RbKO (P42/mmc)

The starting structure is a calculated one from the Alexandria database (agm002117132).

Structure relaxed by r2SCAN in the program VASP. Also run on that structure: G0W0@HSE06 (VASP). Relaxed separately: PBEsol (VASP) and the machine-learned potential PET-OMAD-S+D3(BJ).

Computing times, on virtual CPUs of a shared AMD EPYC server
Method | k-points | One run
r2SCAN (VASP) | 5×5×4 | not given
PBEsol (VASP) | 5×5×4 | not given
rSCAN (Quantum ESPRESSO) | 5×5×4 | 4.7 min on 2 CPUs
MS-B86bl (VASP) | 5×5×4 | not given
B3LYP (VASP) | 3×3×2 | not given
HSE06 (VASP) | 3×3×2 | not given
G0W0@HSE06 (VASP) | 2×2×2 | not given
evGW0@PBEsol (VASP) | 4×4×3 | not given
PET-OMAD-S+D3(BJ) | n/a | under 1 s on 1 CPU
One run is the wall time to compute the 6-atom cell from scratch, at fixed geometry with those k-points, plus any analysis of its bands, orbitals and charges, which differs between methods.

The G0W0@HSE06 gap is rough, as its basis and k-mesh aren't fully converged.

data_RbKO
_symmetry_space_group_name_H-M 'P42/mmc'
_symmetry_Int_Tables_number 131
_cell_length_a 4.646
_cell_length_b 4.646
_cell_length_c 6.599
_cell_angle_alpha 90
_cell_angle_beta 90
_cell_angle_gamma 90
loop_
_atom_site_label
_atom_site_fract_x
_atom_site_fract_y
_atom_site_fract_z
O1 0 0.5 0
K1 0.5 0.5 0.25
Rb1 0 0 0.25

Property | Method and value
Band gap (eV) | r2SCAN gives 1.84, G0W0@HSE06 gives 3.26, PBEsol gives 1.47
Formation energy (eV/atom) | r2SCAN gives −1.129, PBEsol gives −1.028
Volume per atom (Å³) | r2SCAN gives 23.74, PBEsol gives 23.29, PET-OMAD-S+D3(BJ) gives 21.89
Mean static permittivity | PBEsol gives 10.8
Bulk modulus (GPa) | PBEsol gives 29, PET-OMAD-S+D3(BJ) gives 31
Harmonic-mean electron mass (m_e) | r2SCAN gives 0.386, PBEsol gives 0.360

In r2SCAN the gap is indirect; the valence edge is mainly O p; the conduction edge is mainly K s and Rb s. The self-consistent evGW0@PBEsol in the program VASP gives a band gap of 2.95 eV. MS-B86bl in the program VASP disagrees on the volume per atom, giving 25.86 Å³.

At 0 K, r2SCAN finds no imaginary vibration at the zone centre.